Crystal record: AgNi2GaF8 (Cmmm)

The starting structure is a calculated one from the Alexandria database (agm004910211).

The geometry is from HSE06 (420 eV cutoff) under symmetry constraints. Values from r2SCAN and the machine-learned potential SevenNet-0 follow a separate relaxation.

Computing times, on virtual CPUs of a shared AMD EPYC server
Method | k-points | One run
HSE06 | 5×5×4 | 59 s on 4 CPUs
r2SCAN | 5×5×4 | 67 s on 1 CPU
r2SCAN+rVV10 | 5×5×4 | 50 s on 1 CPU
HISS | 3×3×3 | 48 s on 2 CPUs
SevenNet-0 | n/a | under 1 s on 1 CPU
PBEsol+DMFT (w2dynamics) | 8×8×6 | not given
One run is the wall time to compute the 12-atom cell from scratch, at fixed geometry with those k-points, plus any analysis of its bands, orbitals and charges, which differs between methods. Semilocal runs correct the energies, forces and stresses of HISS for a coarse k-mesh, and a single run's time leaves them out. DMFT's k-points and times are for primitive cells, which can have fewer atoms, and one run covers its bands and all the iterations of its loop.

Bulk AgNi2GaF8 was computed with parallel spins. At its relaxed geometry under PBEsol, the lower of two antiparallel starts ends within 15 meV per magnetic atom, so the true order is left open.

Property | HSE06 | r2SCAN | SevenNet-0
Band gap (eV) | 3.32 | 1.17 | n/a
Formation energy (eV/atom) | −2.287 | −2.214 | n/a
Spin moment per atom (μB) | 0.33 | 0.33 | n/a
Volume per atom (Å³) | 12.46 | 12.19 | 12.65
Bulk modulus (GPa) | n/a | n/a | 91
Harmonic-mean electron mass (m_e) | n/a | 1.637 | n/a

The hybrid HISS in a DFT program disagrees on the harmonic-mean electron mass, giving 0.499 m_e. PBEsol in a DFT program disagrees on the band gap, giving 0.23 eV. Dynamical mean-field theory (PBEsol+DMFT in w2dynamics; U = 8.9 eV and J = 0.93 eV on Ni d; a static U of 12 eV on F p) describes the paramagnet at 600 K. Such results depend on U and J, and a gap is typically 0.6 eV off. The paramagnet is an insulator, whose gap is set by a wide band with few states. It has a gap of about 3.2 eV and unscreened d moments of up to 1.9 μB.

At 0 K, PBEsol in a DFT program finds no imaginary vibration at the zone centre.

The crystal is orthorhombic (Cmmm). Its primitive cell in POSCAR format:
AgNi2GaF8
1.0
3.3432 -3.4316 0
3.3432 3.4316 0
0 0 6.5152
F Ni Ga Ag
8 2 1 1
Direct
0.6698 0.3302 0
0.3302 0.6698 0
0.7089 0.2911 0.5
0.2911 0.7089 0.5
0.203 0.203 0.3008
0.797 0.797 0.6992
0.797 0.797 0.3008
0.203 0.203 0.6992
0.5 0.5 0.2521
0.5 0.5 0.7479
0 0 0.5
0 0 0

Ga has 6 F at 1.88 to 2.00 Å; Ni has 6 F at 2.01 to 2.16 Å; Ag has 6 F at 2.27 to 2.38 Å.